Relaxed structures: SnGe3SeTe3

In SnGe3SeTe3, every Ge atom was replaced by Zn, Cd, Hg or Pb. Each began in the structure of SnGe3SeTe3, and the atoms and the lattice relaxed within its symmetry.

SnGe3SeTe3 (R3m), relaxed in PBEsol (our DFT code):
{"group": "R3m", "cell": {"a": 4.168, "c": 41.594}, "sites": [["Ge", "3a", 0, 0, 0.2481], ["Ge", "3a", 0, 0, 0.5092], ["Ge", "3a", 0, 0, 0.9978], ["Se", "3a", 0, 0, 0.8737], ["Sn", "3a", 0, 0, 0.7536], ["Te", "3a", 0, 0, 0.1306], ["Te", "3a", 0, 0, 0.3683], ["Te", "3a", 0, 0, 0.6188]]}

SnGe3SeTe3 (R3m), relaxed in LDA (CP2K):
{"group": "R3m", "cell": {"a": 4.144, "c": 41.698}, "sites": [["Ge", "3a", 0, 0, 0.0014], ["Ge", "3a", 0, 0, 0.4904], ["Ge", "3a", 0, 0, 0.7514], ["Se", "3a", 0, 0, 0.127], ["Sn", "3a", 0, 0, 0.2457], ["Te", "3a", 0, 0, 0.3818], ["Te", "3a", 0, 0, 0.6319], ["Te", "3a", 0, 0, 0.8704]]}

SnZn3SeTe3 (R3m), unstable to distortion according to a learned potential, relaxed in PBEsol (our DFT code):
{"group": "R3m", "cell": {"a": 4.142, "c": 41.502}, "sites": [["Se", "3a", 0, 0, 0.8609], ["Sn", "3a", 0, 0, 0.7491], ["Te", "3a", 0, 0, 0.1223], ["Te", "3a", 0, 0, 0.3583], ["Te", "3a", 0, 0, 0.6136], ["Zn", "3a", 0, 0, 0.2522], ["Zn", "3a", 0, 0, 0.544], ["Zn", "3a", 0, 0, 0.9995]]}

SnCd3SeTe3 (R3m), unstable to distortion according to a learned potential, relaxed in PBEsol (our DFT code):
{"group": "R3m", "cell": {"a": 4.223, "c": 41.339}, "sites": [["Cd", "3a", 0, 0, 0.2465], ["Cd", "3a", 0, 0, 0.5064], ["Cd", "3a", 0, 0, 0.9961], ["Se", "3a", 0, 0, 0.8752], ["Sn", "3a", 0, 0, 0.7512], ["Te", "3a", 0, 0, 0.13], ["Te", "3a", 0, 0, 0.3723], ["Te", "3a", 0, 0, 0.6222]]}

SnHg3SeTe3 (R3m), unstable to distortion according to a learned potential, relaxed in PBEsol (our DFT code):
{"group": "R3m", "cell": {"a": 4.236, "c": 41.332}, "sites": [["Hg", "3a", 0, 0, 0.0042], ["Hg", "3a", 0, 0, 0.4933], ["Hg", "3a", 0, 0, 0.7533], ["Se", "3a", 0, 0, 0.1253], ["Sn", "3a", 0, 0, 0.2487], ["Te", "3a", 0, 0, 0.3774], ["Te", "3a", 0, 0, 0.626], ["Te", "3a", 0, 0, 0.8719]]}

SnPb3SeTe3 (R3m), relaxed in PBEsol (our DFT code):
{"group": "R3m", "cell": {"a": 4.468, "c": 43.777}, "sites": [["Pb", "3a", 0, 0, 0.2459], ["Pb", "3a", 0, 0, 0.503], ["Pb", "3a", 0, 0, 0.9998], ["Se", "3a", 0, 0, 0.8744], ["Sn", "3a", 0, 0, 0.7514], ["Te", "3a", 0, 0, 0.1256], ["Te", "3a", 0, 0, 0.3769], ["Te", "3a", 0, 0, 0.6229]]}

SnPb3SeTe3 (R3m), relaxed in LDA (CP2K):
{"group": "R3m", "cell": {"a": 4.414, "c": 43.196}, "sites": [["Pb", "3a", 0, 0, 0.0006], ["Pb", "3a", 0, 0, 0.4965], ["Pb", "3a", 0, 0, 0.7542], ["Se", "3a", 0, 0, 0.1254], ["Sn", "3a", 0, 0, 0.2486], ["Te", "3a", 0, 0, 0.3773], ["Te", "3a", 0, 0, 0.6236], ["Te", "3a", 0, 0, 0.8737]]}

SnCd3SeTe3 (R3m), held on the lattice of SnGe3SeTe3, relaxed in PBEsol (our DFT code):
{"group": "R3m", "cell": {"a": 4.167, "c": 41.739}, "sites": [["Cd", "3a", 0, 0, 0.0039], ["Cd", "3a", 0, 0, 0.4936], ["Cd", "3a", 0, 0, 0.7535], ["Se", "3a", 0, 0, 0.1247], ["Sn", "3a", 0, 0, 0.2488], ["Te", "3a", 0, 0, 0.3778], ["Te", "3a", 0, 0, 0.6277], ["Te", "3a", 0, 0, 0.8701]]}
